Relaxed structures: InGa3Al2N6

One point defect at a time was put into InGa3Al2N6: N vacancy (site 5 of 6); Ga vacancy (site 1 of 3). The perfect cell has 36 atoms. Its lattice was held, and the atoms relaxed.

InGa3Al2N6 (Cm), relaxed in LDA (VASP):
{"group": "Cm", "cell": {"a": 11.762, "b": 3.184, "c": 7.584, "beta": 105.23}, "sites": [["Al", "2a", 0.2231, 0, 0.449], ["Al", "2a", 0.2794, 0, 0.0526], ["Ga", "2a", 0.1134, 0.5, 0.7175], ["Ga", "2a", 0.3856, 0.5, 0.7741], ["Ga", "2a", 0.4391, 0.5, 0.3942], ["In", "2a", 0.0575, 0.5, 0.1125], ["N", "2a", 0.0144, 0, 0.6563], ["N", "2a", 0.0724, 0, 0.2939], ["N", "2a", 0.1936, 0.5, 0.9778], ["N", "2a", 0.2377, 0.5, 0.5883], ["N", "2a", 0.3407, 0, 0.3142], ["N", "2a", 0.3931, 0, 0.9197]]}

A neutral N vacancy (site 5 of 6) in InGa3Al2N6 (Cm), 36-atom cell, spin-polarized, relaxed in LDA (VASP):
35
Lattice="-5.8811 4.7757 0.0005 5.8811 4.7757 -0.0005 1.9911 0 -7.3176" pbc="T T T"
Al -0.741 4.745 -6.922
Al 5.14 6.398 -6.922
Al 5.118 3.184 -6.844
In 2.171 7.96 -6.753
In 2.437 1.581 -6.485
In 2.437 4.787 -6.485
N 2.293 3.184 -5.15
N -3.619 4.719 -5.216
N 2.262 6.424 -5.217
N -0.498 1.596 -5.017
N -0.498 4.772 -5.017
N -0.493 7.96 -4.98
Ga 0.51 3.184 -4.435
Ga 6.398 4.788 -4.438
Ga 0.517 6.355 -4.438
Al -2.163 4.754 -4.061
Al 3.718 6.389 -4.061
Al 3.742 3.184 -3.994
N -2.259 3.184 -3.021
N 3.649 4.782 -2.983
N -2.232 6.361 -2.982
N 0.873 3.184 -2.515
N -5.005 4.789 -2.522
N 0.877 6.355 -2.523
Ga 1.921 1.598 -2.062
Ga 1.921 4.77 -2.062
Ga 1.913 7.96 -2.072
Ga -0.887 3.184 -1.673
Ga 5.028 4.829 -1.598
Ga -0.853 6.315 -1.597
N -1.116 1.652 -0.564
N -1.116 4.715 -0.564
N -3.65 3.184 -0.156
N 2.355 4.759 -0.157
N -3.527 6.384 -0.156

A neutral Ga vacancy (site 1 of 3) in InGa3Al2N6 (Cm), 36-atom cell, spin-polarized, relaxed in LDA (VASP):
35
Lattice="-5.8811 4.7757 0.0005 5.8811 4.7757 -0.0005 1.9911 0 -7.3176" pbc="T T T"
N 4.384 4.776 -7.26
Al 5.184 3.156 -6.929
Al -0.715 4.776 -6.926
Al 5.184 6.396 -6.929
In 2.46 4.776 -6.552
In 2.437 1.592 -6.486
In 2.437 7.959 -6.486
N 2.261 3.204 -5.181
N -3.644 4.776 -5.158
N 2.261 6.348 -5.181
N -0.495 1.618 -5.024
N -0.518 4.776 -5.018
N -0.495 7.934 -5.024
Ga 0.508 3.209 -4.438
Ga 6.334 4.776 -4.413
Ga 0.508 6.342 -4.438
Al 3.723 3.164 -4.045
Al -2.174 4.776 -4.03
Al 3.723 6.387 -4.045
N 3.87 4.776 -3.137
N -2.287 3.19 -3.014
N -2.287 6.362 -3.014
N 0.732 2.992 -2.572
N 0.732 6.56 -2.572
N -5.021 4.776 -2.497
Ga 1.905 1.598 -2.053
Ga 1.905 7.954 -2.053
Ga -0.914 3.179 -1.659
Ga -0.914 6.372 -1.659
Ga 4.978 4.776 -1.621
N -1.099 1.6 -0.576
N -1.109 4.776 -0.6
N -1.099 7.951 -0.576
N -3.565 3.194 -0.154
N -3.565 6.358 -0.154
